TiMo2Cr (P4/mmm)

TiMo2Cr was built from TiV2Cr (P4/mmm) by replacing V by Mo.

Method
The geometry is from r2SCAN (our DFT code, 500 eV cutoff) under symmetry constraints. Values from the hybrid HSE06 (our DFT code) and PBEsol (our DFT code) follow a separate relaxation.

Computing times, on virtual CPUs of a shared AMD EPYC server
Method | k-points | One run
r2SCAN (our DFT code) | 13×13×6 | 30 s on 1 CPU
PBEsol (our DFT code) | 13×13×6 | 21 s on 1 CPU
rSCAN (GPAW) | 13×13×6 | not given
MS0 (VASP) | 13×13×6 | not given
HSE06 (our DFT code) | 11×11×5 | 26 s on 4 CPUs
RPA@r2SCAN (VASP) | n/a | not given
One run is the wall time to compute the 4-atom cell from scratch, at fixed geometry with those k-points, plus any analysis of its bands, orbitals and charges, which differs between methods. The RPA's time for a cell covers about twenty starts of its program, on the primitive cell and several k-meshes, which count as one run.

The properties listed below are for a state with no moment on Cr. HSE06 tends to make a metal's bands too wide and its moments too large, so a GGA is often nearer to measurement. The density of states is a broadened average over interpolated bands, and can be 20% or more from the value at the Fermi level itself.

Properties
Property | r2SCAN | HSE06 | PBEsol
Formation energy (eV/atom) | 0.048 | 0.254 | −0.030
Volume per atom (Å³) | 14.59 | 14.45 | 14.25
Bulk modulus (GPa) | n/a | 227 | 226
Density of states at E_F (states/eV per atom) | 0.76 | 0.61 | 0.76
Shear modulus (GPa) | n/a | 90 | 81
Debye temperature from elasticity (K) | n/a | 448 | 426

It has no band gap in r2SCAN, and the states at the Fermi level are mainly Mo d and Ti d. It has none in HSE06 either.

Stability
At 0 K, r2SCAN finds no imaginary vibration at the zone centre. In r2SCAN it is unstable against its elements. The RPA's numerical error is about 5 meV per atom in a crystal with a clear gap and 15 in one without, or at times three times that, so it doesn't resolve smaller differences. Its formation energies count from magnetic elements whose own energies can be 0.1 to 0.2 eV per atom off. In RPA@r2SCAN (VASP), at the r2SCAN geometry, this crystal's formation energy from the elements is 0.015 eV/atom.

Structure
{"space_group": "P4/mmm (No. 123)", "abc_angstrom": [3.056, 3.056, 6.249], "angles": [90, 90, 90], "sites": [["Ti", "1a", 0, 0, 0], ["Mo", "2h", 0.5, 0.5, 0.2649], ["Cr", "1b", 0, 0, 0.5]]}